Relaxed structures: ZrN

Films of ZrN with (001) faces were cut to different thicknesses. Each has the bulk's composition, and bare surfaces. The in-plane lattice was held at the bulk's, and all atoms relaxed.

The (001) surface of ZrN (Fm-3m), 4.6 Å film, relaxed in PBE (VASP):
4
Lattice="3.2502 0 0 0 3.2502 0 0 0 15.2971" pbc="T T F"
N 1.625 1.625 6.474
Zr 0 0 6.582
Zr 1.625 1.625 8.715
N 0 0 8.824

The (001) surface of ZrN (Fm-3m), 6.9 Å film, relaxed in PBE (VASP):
6
Lattice="3.2502 0 0 0 3.2502 0 0 0 17.5942" pbc="T T F"
N 1.625 1.625 6.426
Zr 0 0 6.636
N 0 0 8.797
Zr 1.625 1.625 8.797
Zr 0 0 10.958
N 1.625 1.625 11.168

The (001) surface of ZrN (Fm-3m), 9.2 Å film, relaxed in PBE (VASP):
8
Lattice="3.2502 0 0 0 3.2502 0 0 0 19.8913" pbc="T T F"
N 1.625 1.625 6.463
Zr 0 0 6.618
N 0 0 8.759
Zr 1.625 1.625 8.836
Zr 0 0 11.055
N 1.625 1.625 11.132
Zr 1.625 1.625 13.273
N 0 0 13.429

The (001) surface of ZrN (Fm-3m), 11.5 Å film, relaxed in PBE (VASP):
10
Lattice="3.2502 0 0 0 3.2502 0 0 0 22.1884" pbc="T T F"
N 1.625 1.625 6.433
Zr 0 0 6.617
N 0 0 8.803
Zr 1.625 1.625 8.797
Zr 0 0 11.094
N 1.625 1.625 11.094
N 0 0 13.385
Zr 1.625 1.625 13.391
Zr 0 0 15.572
N 1.625 1.625 15.756
